Trigonal Mg2Ag3Zn from first principles

Mg2Ag3Zn was built from Mg2Cu3Zn (R-3m; itself made from MgCu2 by substitution) by replacing Cu by Ag.

PBE: plane-wave DFT (Quantum ESPRESSO), gave the structure
MACE-MPA-0: machine-learned potential, relaxed for itself

Computing times, on virtual CPUs of a shared server
Method | k-points | One run
PBE (Quantum ESPRESSO) | 9×9×9 | 84 s on 8 CPUs
MACE-MPA-0 | n/a | under 1 s on 1 CPU
One run is the wall time to compute the 6-atom cell from scratch, at fixed geometry with those k-points, plus any analysis of its bands, orbitals and charges, which differs between methods.

The density of states is a broadened average over interpolated bands, and can be 20% or more from the value at the Fermi level itself.

The crystal is trigonal (R-3m). Its primitive cell in extended XYZ format, in Å:
6
Lattice="2.8009 1.6171 4.1468 -2.8009 1.6171 4.1468 0 -3.2343 4.1468" pbc="T T T"
Mg 0 0 7.79
Mg 0 0 4.65
Ag -1.4 0.809 2.073
Ag 0 -1.617 2.073
Ag 1.4 0.809 2.073
Zn 0 0 0

Property | PBE | MACE-MPA-0
Formation energy (eV/atom) | −0.153 | −0.145
Volume per atom (Å³) | 18.78 | 18.92
Bulk modulus (GPa) | n/a | 69
Density of states at E_F (states/eV per atom) | 0.36 | n/a
Highest phonon at Γ (cm⁻¹) | n/a | 239

It has no band gap in PBE.

At 0 K, local-orbital PBE in the program SIESTA finds it unstable, with imaginary vibration at the zone centre (down to 34i cm⁻¹).